Relaxed structures: CoNi3Si4

In CoNi3Si4, one Si atom in 16 (next to 1 Co, 6 Ni and 6 Si) was replaced by C, Ga or Ge. All runs used one cell of 32 atoms, in which the atoms and the lattice relaxed.

C substituting for Si (next to 1 Co, 6 Ni and 6 Si) in CoNi3Si4 (R3), 1 in 16, relaxed in PBE:
{"group": "R3", "cell": {"a": 12.666, "c": 7.701}, "sites": [["C", "3a", 0, 0, 0.1142], ["Co", "3a", 0, 0, 0.8569], ["Co", "9b", 0.1666, 0.3342, 0.1855], ["Ni", "9b", 0.0166, 0.1342, 0.3834], ["Ni", "9b", 0.0176, 0.6339, 0.3827], ["Ni", "9b", 0.0367, 0.2189, 0.7189], ["Ni", "9b", 0.1863, 0.4697, 0.7173], ["Si", "9b", 0.0515, 0.8531, 0.9545], ["Si", "9b", 0.0517, 0.3533, 0.9513], ["Si", "9b", 0.1332, 0.1127, 0.6141], ["Si", "9b", 0.1479, 0.6959, 0.9487], ["Si", "9b", 0.1658, 0.3343, 0.4865]]}

Ga substituting for Si (next to 1 Co, 6 Ni and 6 Si) in CoNi3Si4 (R3), 1 in 16, relaxed in PBE:
{"group": "R3", "cell": {"a": 12.707, "c": 7.796}, "sites": [["Co", "3a", 0, 0, 0.1562], ["Co", "9b", 0.167, 0.8322, 0.4821], ["Ga", "3a", 0, 0, 0.8473], ["Ni", "9b", 0.0498, 0.7012, 0.9503], ["Ni", "9b", 0.0527, 0.2072, 0.9553], ["Ni", "9b", 0.1346, 0.0163, 0.6099], ["Ni", "9b", 0.1506, 0.4494, 0.9503], ["Si", "9b", 0.0204, 0.884, 0.3827], ["Si", "9b", 0.0213, 0.3858, 0.3844], ["Si", "9b", 0.0328, 0.8147, 0.7168], ["Si", "9b", 0.1659, 0.8318, 0.183], ["Si", "9b", 0.1878, 0.7183, 0.7174]]}

Ge substituting for Si (next to 1 Co, 6 Ni and 6 Si) in CoNi3Si4 (R3), 1 in 16, relaxed in PBE:
{"group": "R3", "cell": {"a": 12.741, "c": 7.777}, "sites": [["Co", "3a", 0, 0, 0.8475], ["Co", "9b", 0.001, 0.5009, 0.8514], ["Ge", "3a", 0, 0, 0.1531], ["Ni", "9b", 0.0155, 0.6314, 0.3825], ["Ni", "9b", 0.0163, 0.1346, 0.3877], ["Ni", "9b", 0.0343, 0.2171, 0.716], ["Ni", "9b", 0.1803, 0.4612, 0.7131], ["Si", "9b", 0, 0.5006, 0.1507], ["Si", "9b", 0.0517, 0.3538, 0.9493], ["Si", "9b", 0.0526, 0.8533, 0.9477], ["Si", "9b", 0.1357, 0.1154, 0.6168], ["Si", "9b", 0.1461, 0.6992, 0.9512]]}
